Relaxed structures: Na2Ni2CS

Biaxial strain was applied to Na2Ni2CS in the (001) plane. Positive strain is tensile. Indices refer to the conventional cell of the ordered crystal (P4mm). The atoms and the rest of the lattice relaxed, so that the only stress is the imposed one.

Na2Ni2CS (P4mm), -2% biaxial strain in the (001) plane, relaxed in PBEsol (VASP):
{"group": "P4mm", "cell": {"a": 3.482, "c": 8.32}, "sites": [["C", "1a", 0, 0, 0.1113], ["Na", "1a", 0, 0, 0.6884], ["Na", "1b", 0.5, 0.5, 0.3104], ["Ni", "2c", 0, 0.5, 0.0251], ["S", "1b", 0.5, 0.5, 0.8397]]}

Na2Ni2CS (P4mm), -1% biaxial strain in the (001) plane, relaxed in PBEsol (VASP):
{"group": "P4mm", "cell": {"a": 3.518, "c": 8.225}, "sites": [["C", "1a", 0, 0, 0.1083], ["Na", "1a", 0, 0, 0.6909], ["Na", "1b", 0.5, 0.5, 0.3116], ["Ni", "2c", 0, 0.5, 0.0249], ["S", "1b", 0.5, 0.5, 0.8394]]}

Na2Ni2CS (P4mm), +1% biaxial strain in the (001) plane, relaxed in PBEsol (VASP):
{"group": "P4mm", "cell": {"a": 3.589, "c": 8.022}, "sites": [["C", "1a", 0, 0, 0.1024], ["Na", "1a", 0, 0, 0.6953], ["Na", "1b", 0.5, 0.5, 0.3144], ["Ni", "2c", 0, 0.5, 0.0242], ["S", "1b", 0.5, 0.5, 0.8395]]}

Na2Ni2CS (P4mm), +2% biaxial strain in the (001) plane, relaxed in PBEsol (VASP):
{"group": "P4mm", "cell": {"a": 3.624, "c": 7.91}, "sites": [["C", "1a", 0, 0, 0.0997], ["Na", "1a", 0, 0, 0.697], ["Na", "1b", 0.5, 0.5, 0.316], ["Ni", "2c", 0, 0.5, 0.0239], ["S", "1b", 0.5, 0.5, 0.8395]]}

Na2Ni2CS (P4mm), +2% biaxial strain in the (001) plane, other dimensions held, relaxed in PBEsol (VASP):
{"group": "P4mm", "cell": {"a": 3.624, "c": 8.122}, "sites": [["C", "1a", 0, 0, 0.0975], ["Na", "1a", 0, 0, 0.7014], ["Na", "1b", 0.5, 0.5, 0.3096], ["Ni", "2c", 0, 0.5, 0.0234], ["S", "1b", 0.5, 0.5, 0.8448]]}
